Relaxed structures: Eu2MgH6

In Eu2MgH6, every Mg atom was replaced by Mn, Cu or Zn. Each began in the structure of Eu2MgH6, and the atoms and the lattice relaxed within its symmetry.

Eu2MgH6 (P-3m1), spin-polarized, unstable to distortion according to a learned potential, relaxed in PBEsol (our DFT code):
{"group": "P-3m1", "cell": {"a": 5.292, "c": 3.992}, "sites": [["Eu", "2d", "1/3", "2/3", 0.2597], ["H", "6i", 0.1834, 0.3668, 0.7591], ["Mg", "1a", 0, 0, 0]]}

Eu2MgH6 (P-3m1), spin-polarized, unstable to distortion according to a learned potential, relaxed in r2SCAN (VASP):
{"group": "P-3m1", "cell": {"a": 5.369, "c": 4.054}, "sites": [["Eu", "2d", "1/3", "2/3", 0.2609], ["H", "6i", 0.1798, 0.3596, 0.7623], ["Mg", "1a", 0, 0, 0]]}

Eu2MnH6 (P-3m1), spin-polarized, relaxed in r2SCAN (VASP) (doubtful):
{"group": "P-3m1", "cell": {"a": 5.306, "c": 4.083}, "sites": [["Eu", "2d", "1/3", "2/3", 0.2634], ["H", "6i", 0.1756, 0.3512, 0.7678], ["Mn", "1a", 0, 0, 0]]}

Eu2CuH6 (P-3m1), spin-polarized, relaxed in r2SCAN (VASP):
{"group": "P-3m1", "cell": {"a": 5.065, "c": 4.089}, "sites": [["Cu", "1a", 0, 0, 0], ["Eu", "2d", "1/3", "2/3", 0.2561], ["H", "6i", 0.1711, 0.3423, 0.7679]]}

Eu2ZnH6 (P-3m1), spin-polarized, relaxed in r2SCAN (VASP):
{"group": "P-3m1", "cell": {"a": 5.168, "c": 4.125}, "sites": [["Eu", "2d", "1/3", "2/3", 0.2532], ["H", "6i", 0.1729, 0.3458, 0.7643], ["Zn", "1a", 0, 0, 0]]}

Eu2MnH6 (P-3m1), held on the lattice of Eu2MgH6, spin-polarized, relaxed in PBEsol (our DFT code):
{"group": "P-3m1", "cell": {"a": 5.294, "c": 3.991}, "sites": [["Eu", "2d", "1/3", "2/3", 0.2629], ["H", "6i", 0.1628, 0.3256, 0.7862], ["Mn", "1a", 0, 0, 0]]}

Eu2MnH6 (P-3m1), held on the lattice of Eu2MgH6, spin-polarized, relaxed in r2SCAN (VASP) (doubtful):
{"group": "P-3m1", "cell": {"a": 5.37, "c": 4.055}, "sites": [["Eu", "2d", "1/3", "2/3", 0.262], ["H", "6i", 0.1752, 0.3503, 0.7676], ["Mn", "1a", 0, 0, 0]]}
